Relaxed structures: TaW5Mo

Films of TaW5Mo were cut with (010) or (100) faces. Each has the bulk's composition, and bare surfaces. Indices refer to the conventional cell of the ordered crystal (Fmm2). The in-plane lattice was held at the bulk's, and all atoms relaxed.

The (010) surface of TaW5Mo (Fmm2), 11.2 Å film, relaxed in r2SCAN:
35
Lattice="15.8144 -0.0006 0 -0.3193 3.1626 0 0 0 21.9621" pbc="T T F"
Ta 11.178 1.129 6.355
W 8.708 2.477 6.535
W 13.335 2.944 6.535
W 2.228 0.225 6.603
W 6.695 0.676 6.571
W -0.134 1.584 6.559
Mo 4.315 2.033 6.61
W 0.009 0.001 8.735
Mo 4.476 0.452 8.733
W 8.915 0.9 8.707
W 13.448 1.358 8.703
W 2.075 1.807 8.741
W 6.54 2.258 8.736
Ta 11.022 2.71 8.666
W 2.243 0.226 10.981
W 6.694 0.676 10.981
Ta 11.183 1.129 10.981
W -0.147 1.583 10.981
Mo 4.311 2.033 10.981
W 8.741 2.48 10.981
W 13.301 2.94 10.981
W 0.009 0.001 13.227
Mo 4.476 0.452 13.229
W 2.075 1.807 13.221
W 6.54 2.258 13.226
W 8.915 0.9 13.255
W 13.448 1.358 13.259
Ta 11.022 2.71 13.296
W 2.228 0.225 15.359
W 6.695 0.676 15.391
W -0.134 1.584 15.403
Mo 4.315 2.033 15.353
W 8.708 2.477 15.427
W 13.335 2.944 15.427
Ta 11.178 1.129 15.607

The (010) surface of TaW5Mo (Fmm2), 11.2 Å film, relaxed in PBEsol:
35
Lattice="15.7428 0 0 -0.3178 3.1472 0 0 0 21.9621" pbc="T T F"
Ta 11.128 1.124 6.398
W 2.224 0.225 6.622
W 6.657 0.672 6.596
W -0.13 1.577 6.583
Mo 4.294 2.023 6.636
W 8.672 2.465 6.567
W 13.271 2.93 6.566
W 0.014 0.001 8.746
Mo 4.453 0.45 8.746
W 8.872 0.896 8.723
W 13.388 1.352 8.719
W 6.504 2.246 8.748
Ta 10.972 2.698 8.689
W 2.071 1.799 8.753
W 2.236 0.226 10.981
W 6.658 0.672 10.981
Ta 11.132 1.124 10.981
W -0.142 1.575 10.981
Mo 4.291 2.023 10.981
W 8.698 2.468 10.981
W 13.244 2.927 10.981
W 0.014 0.001 13.216
Mo 4.453 0.45 13.216
W 8.872 0.896 13.239
W 13.388 1.352 13.243
W 2.071 1.799 13.209
W 6.504 2.246 13.214
Ta 10.972 2.698 13.273
W 2.224 0.225 15.34
Mo 4.294 2.023 15.326
W 6.657 0.672 15.366
W -0.13 1.577 15.379
W 8.672 2.465 15.395
W 13.271 2.93 15.396
Ta 11.128 1.124 15.564

The (100) surface of TaW5Mo (Fmm2), 7.9 Å film, relaxed in r2SCAN:
35
Lattice="15.8951 -0.0041 0 -0.6386 4.4643 0 0 0 19.3263" pbc="T T F"
Ta 11.346 1.623 6.482
W 1.957 0.28 6.598
W 6.916 0.989 6.615
W -0.013 2.276 6.593
Mo 4.103 2.865 6.629
W 8.224 3.454 6.6
W 12.907 4.124 6.628
Mo 4.437 0.635 8.003
Ta 10.79 3.821 8.028
W 0.003 0 8.09
W 8.9 1.273 8.069
W 13.431 1.921 8.05
W 1.978 2.561 8.089
W 6.255 3.173 8.093
W 2.236 0.32 9.663
W 6.647 0.951 9.663
Ta 11.175 1.599 9.663
W -0.284 2.237 9.663
Mo 4.112 2.866 9.663
W 8.503 3.494 9.663
W 13.03 4.142 9.663
W 0.003 0 11.236
W 1.978 2.561 11.237
W 6.255 3.173 11.233
Mo 4.437 0.635 11.323
W 8.9 1.273 11.257
W 13.431 1.921 11.276
Ta 10.79 3.821 11.298
W 1.957 0.28 12.729
W 6.916 0.989 12.712
W -0.013 2.276 12.733
Mo 4.103 2.865 12.698
W 8.224 3.454 12.726
W 12.907 4.124 12.698
Ta 11.346 1.623 12.844

The (100) surface of TaW5Mo (Fmm2), 7.9 Å film, relaxed in PBEsol:
35
Lattice="15.8226 0 0 -0.6345 4.4359 0 0 0 19.3263" pbc="T T F"
Ta 11.26 1.611 6.5
W 1.965 0.281 6.614
W 6.868 0.982 6.627
W -0.024 2.26 6.605
Mo 4.094 2.849 6.648
W 8.194 3.435 6.612
W 12.885 4.106 6.651
Mo 4.416 0.632 8.009
Ta 10.741 3.8 8.031
W 8.867 1.268 8.07
W 13.366 1.912 8.051
W 1.972 2.545 8.096
W 6.225 3.154 8.101
W 15.183 4.435 8.094
W 2.225 0.318 9.663
W 6.621 0.947 9.663
Ta 11.122 1.591 9.663
W -0.287 2.222 9.663
Mo 4.096 2.849 9.663
W 8.472 3.475 9.663
W 12.971 4.119 9.663
W 1.972 2.545 11.231
W 6.225 3.154 11.225
W 15.183 4.435 11.232
Mo 4.416 0.632 11.317
W 8.867 1.268 11.256
W 13.366 1.912 11.275
Ta 10.741 3.8 11.295
W 1.965 0.281 12.713
W 6.868 0.982 12.7
W -0.024 2.26 12.722
Mo 4.094 2.849 12.678
W 8.194 3.435 12.715
W 12.885 4.106 12.675
Ta 11.26 1.611 12.826
